Relaxed structures: Na3ScF6

Biaxial strain was applied to Na3ScF6 in the (001) plane. Positive strain is tensile. The atoms and the rest of the lattice relaxed, so that the only stress is the imposed one.

Na3ScF6 (P21/c), relaxed in PBEsol (VASP):
{"group": "P2_1/c", "cell": {"a": 5.573, "b": 5.813, "c": 9.75, "beta": 123.89}, "sites": [["F", "4e", 0.1041, 0.0687, 0.2304], ["F", "4e", 0.2514, 0.7153, 0.0802], ["F", "4e", 0.3498, 0.1793, 0.0535], ["Na", "2d", 0.5, 0, 0.5], ["Na", "4e", 0.2775, 0.0565, 0.7601], ["Sc", "2a", 0, 0, 0]]}

Na3ScF6 (P21/c), -2% biaxial strain in the (001) plane, relaxed in PBEsol (VASP):
{"group": "P2_1/c", "cell": {"a": 5.461, "b": 5.696, "c": 9.856, "beta": 123.21}, "sites": [["F", "4e", 0.0983, 0.0648, 0.2269], ["F", "4e", 0.2525, 0.7106, 0.0797], ["F", "4e", 0.3582, 0.1824, 0.0601], ["Na", "2d", 0.5, 0, 0.5], ["Na", "4e", 0.2795, 0.0604, 0.7564], ["Sc", "2a", 0, 0, 0]]}

Na3ScF6 (P21/c), -1% biaxial strain in the (001) plane, relaxed in PBEsol (VASP):
{"group": "P2_1/c", "cell": {"a": 5.517, "b": 5.754, "c": 9.796, "beta": 123.56}, "sites": [["F", "4e", 0.1012, 0.0667, 0.2288], ["F", "4e", 0.2521, 0.713, 0.0798], ["F", "4e", 0.354, 0.1812, 0.057], ["Na", "2d", 0.5, 0, 0.5], ["Na", "4e", 0.2784, 0.0586, 0.758], ["Sc", "2a", 0, 0, 0]]}

Na3ScF6 (P21/c), +1% biaxial strain in the (001) plane, relaxed in PBEsol (VASP):
{"group": "P2_1/c", "cell": {"a": 5.628, "b": 5.87, "c": 9.718, "beta": 124.26}, "sites": [["F", "4e", 0.1067, 0.07, 0.2319], ["F", "4e", 0.2499, 0.7171, 0.08], ["F", "4e", 0.3466, 0.1773, 0.051], ["Na", "2d", 0.5, 0, 0.5], ["Na", "4e", 0.276, 0.055, 0.7614], ["Sc", "2a", 0, 0, 0]]}

Na3ScF6 (P21/c), +2% biaxial strain in the (001) plane, relaxed in PBEsol (VASP):
{"group": "P2_1/c", "cell": {"a": 5.684, "b": 5.928, "c": 9.695, "beta": 124.62}, "sites": [["F", "4e", 0.1097, 0.0716, 0.2331], ["F", "4e", 0.2475, 0.7185, 0.08], ["F", "4e", 0.3437, 0.1742, 0.0479], ["Na", "2d", 0.5, 0, 0.5], ["Na", "4e", 0.2741, 0.053, 0.7632], ["Sc", "2a", 0, 0, 0]]}

Na3ScF6 (P21/c), +2% biaxial strain in the (001) plane, other dimensions held, relaxed in PBEsol (VASP):
{"group": "P2_1/c", "cell": {"a": 5.684, "b": 5.928, "c": 9.809, "beta": 124.42}, "sites": [["F", "4e", 0.1093, 0.0726, 0.2306], ["F", "4e", 0.2493, 0.7195, 0.0812], ["F", "4e", 0.3428, 0.1745, 0.0465], ["Na", "2d", 0.5, 0, 0.5], ["Na", "4e", 0.2755, 0.0512, 0.7645], ["Sc", "2a", 0, 0, 0]]}
